Relaxed structures: Zr2Br3Cl5

Biaxial strain was applied to Zr2Br3Cl5 in the (001) plane. Positive strain is tensile. Indices refer to the conventional cell of the ordered crystal (P1). The atoms and the rest of the lattice relaxed, so that the only stress is the imposed one.

Zr2Br3Cl5 (P1), -2% biaxial strain in the (001) plane, relaxed in PBE+D3(BJ) (VASP):
10
Lattice="2.018 -6.0331 -0.0087 -0.037 -0.0905 7.7585 -6.1831 0.0021 -0.0021" pbc="T T T"
Cl -1.561 -4.663 0.826
Cl -5.689 -1.352 0.772
Zr -1.547 -0.014 1.271
Cl 1.385 -4.567 2.807
Br -2.543 -1.684 2.806
Br -5.643 -1.635 4.891
Cl -1.662 -4.577 5
Zr -2.607 -6.089 6.495
Br -4.714 -4.566 6.916
Cl -2.612 -1.458 6.953

Zr2Br3Cl5 (P1), -1% biaxial strain in the (001) plane, relaxed in PBE+D3(BJ) (VASP):
10
Lattice="2.0386 -6.0946 -0.0029 -0.0388 -0.0994 7.6834 -6.2462 0.0021 -0.0009" pbc="T T T"
Cl -1.569 -4.731 0.839
Cl -5.754 -1.349 0.773
Zr -1.564 -0.018 1.257
Cl 1.381 -4.626 2.8
Br -2.553 -1.703 2.782
Br -5.683 -1.653 4.836
Cl -1.696 -4.631 4.952
Zr -2.637 -6.155 6.44
Br -4.755 -4.633 6.849
Cl -2.648 -1.458 6.869

Zr2Br3Cl5 (P1), +1% biaxial strain in the (001) plane, relaxed in PBE+D3(BJ) (VASP):
10
Lattice="2.0798 -6.2177 0.0053 -0.0416 -0.1123 7.5586 -6.3724 0.0021 0.0007" pbc="T T T"
Cl -5.884 -1.337 0.778
Cl -1.585 -4.866 0.858
Zr -1.596 -0.023 1.232
Br -2.567 -1.737 2.741
Cl 1.368 -4.742 2.785
Br -5.76 -1.686 4.747
Cl -1.77 -4.741 4.87
Zr -2.694 -6.284 6.35
Br -4.838 -4.768 6.733
Cl -2.717 -1.453 6.729

Zr2Br3Cl5 (P1), +2% biaxial strain in the (001) plane, relaxed in PBE+D3(BJ) (VASP):
10
Lattice="2.1004 -6.2793 0.01 -0.042 -0.119 7.5041 -6.4355 0.0022 0.0008" pbc="T T T"
Cl -5.949 -1.331 0.779
Cl -1.594 -4.937 0.87
Zr -1.613 -0.026 1.22
Br -2.57 -1.755 2.721
Cl 1.357 -4.801 2.781
Br -5.794 -1.699 4.705
Cl -1.808 -4.794 4.837
Zr -2.722 -6.349 6.312
Br -4.879 -4.837 6.684
Cl -2.751 -1.449 6.665

Zr2Br3Cl5 (P1), +2% biaxial strain in the (001) plane, other dimensions held, relaxed in PBE+D3(BJ) (VASP):
10
Lattice="2.1004 -6.2793 0.0013 -0.0415 -0.1082 7.6185 -6.4355 0.0022 0.0003" pbc="T T T"
Cl -5.954 -1.331 0.776
Cl -1.594 -4.937 0.858
Zr -1.614 -0.024 1.227
Br -2.565 -1.745 2.742
Cl 1.356 -4.798 2.78
Br -5.789 -1.686 4.8
Cl -1.805 -4.788 4.935
Zr -2.722 -6.342 6.41
Br -4.879 -4.831 6.785
Cl -2.754 -1.443 6.787
